Relaxed structures: TaN

Films of TaN with (10-10) faces were cut to different thicknesses. Each has the bulk's composition, and bare surfaces. The in-plane lattice was held at the bulk's, and all atoms relaxed.

The (10-10) surface of TaN (P63/mmc), 5.1 Å film, relaxed in PBEsol (VASP):
8
Lattice="2.9451 0 0 0 5.5731 0 0 0 17.2509" pbc="T T F"
Ta 0 1.393 6.805
N 1.473 2.807 7.273
N 1.473 5.553 7.273
Ta 0 4.18 8.014
Ta 1.473 1.393 9.237
N 0 0.021 9.978
N 0 2.766 9.978
Ta 1.473 4.18 10.446

The (10-10) surface of TaN (P63/mmc), 7.7 Å film, relaxed in PBEsol (VASP):
12
Lattice="2.9451 0 0 0 5.5731 0 0 0 19.8014" pbc="T T F"
Ta 0 1.393 6.716
N 1.473 0.012 7.338
N 1.473 2.775 7.338
Ta 0 4.18 8.074
Ta 1.473 1.393 9.15
N 0 0 9.901
N 0 2.787 9.901
Ta 1.473 4.18 10.651
Ta 0 1.393 11.728
N 1.473 2.798 12.464
N 1.473 5.562 12.464
Ta 0 4.18 13.086

The (10-10) surface of TaN (P63/mmc), 10.2 Å film, relaxed in PBEsol (VASP):
16
Lattice="2.9451 0 0 0 5.5731 0 0 0 22.3519" pbc="T T F"
Ta 0 1.393 6.692
N 1.473 0.012 7.337
N 1.473 2.774 7.337
Ta 0 4.18 8.1
Ta 1.473 1.393 9.129
N 0 2.788 9.903
N 0 5.571 9.903
Ta 1.473 4.18 10.683
Ta 0 1.393 11.669
N 1.473 0.002 12.449
N 1.473 2.785 12.449
Ta 0 4.18 13.223
Ta 1.473 1.393 14.252
N 0 2.799 15.015
N 0 5.561 15.015
Ta 1.473 4.18 15.66
